Relaxed structures: TiSe2O6

In TiSe2O6, one Ti atom in 4 was replaced by Sb or Ta. All runs used one cell of 36 atoms, in which the atoms and the lattice relaxed.

Sb substituting for Ti in TiSe2O6 (P21/c), 1 in 4, spin-polarized, relaxed in PBE:
{"group": "P-1", "cell": {"a": 7.724, "b": 9.53, "c": 9.796, "alpha": 110.29, "beta": 102.96, "gamma": 109.16}, "sites": [["O", "2i", 0.0488, 0.8334, 0.0881], ["O", "2i", 0.1031, 0.4144, 0.662], ["O", "2i", 0.162, 0.7554, 0.6844], ["O", "2i", 0.2063, 0.1586, 0.1653], ["O", "2i", 0.2188, 0.4559, 0.1608], ["O", "2i", 0.2525, 0.0597, 0.882], ["O", "2i", 0.2707, 0.5217, 0.4608], ["O", "2i", 0.2865, 0.3564, 0.8771], ["O", "2i", 0.325, 0.7608, 0.3655], ["O", "2i", 0.3251, 0.0558, 0.3675], ["O", "2i", 0.3528, 0.0166, 0.638], ["O", "2i", 0.4757, 0.6323, 0.8536], ["Sb", "1g", 0, 0.5, 0.5], ["Se", "2i", 0.1507, 0.9336, 0.682], ["Se", "2i", 0.2548, 0.522, 0.8607], ["Se", "2i", 0.2753, 0.0057, 0.1711], ["Se", "2i", 0.3848, 0.5989, 0.353], ["Ti", "1f", 0.5, 0, 0.5], ["Ti", "2i", 0.2342, 0.261, 0.0215]]}

Ta substituting for Ti in TiSe2O6 (P21/c), 1 in 4, spin-polarized, relaxed in PBE:
{"group": "P-1", "cell": {"a": 7.134, "b": 9.641, "c": 9.707, "alpha": 111.17, "beta": 99.82, "gamma": 109.57}, "sites": [["O", "2i", 0.0603, 0.832, 0.0836], ["O", "2i", 0.1157, 0.4508, 0.6658], ["O", "2i", 0.1281, 0.7396, 0.6497], ["O", "2i", 0.2269, 0.1522, 0.1501], ["O", "2i", 0.2313, 0.9729, 0.548], ["O", "2i", 0.2455, 0.045, 0.8443], ["O", "2i", 0.2583, 0.4573, 0.1554], ["O", "2i", 0.2676, 0.531, 0.4499], ["O", "2i", 0.2777, 0.3497, 0.851], ["O", "2i", 0.3633, 0.7621, 0.3448], ["O", "2i", 0.3908, 0.058, 0.3409], ["O", "2i", 0.4384, 0.6717, 0.9229], ["Se", "2i", 0.0855, 0.91, 0.6538], ["Se", "2i", 0.2057, 0.5062, 0.8679], ["Se", "2i", 0.3007, 0.9961, 0.142], ["Se", "2i", 0.4177, 0.6017, 0.3436], ["Ta", "1g", 0, 0.5, 0.5], ["Ti", "1f", 0.5, 0, 0.5], ["Ti", "2i", 0.247, 0.2474, 0.0004]]}
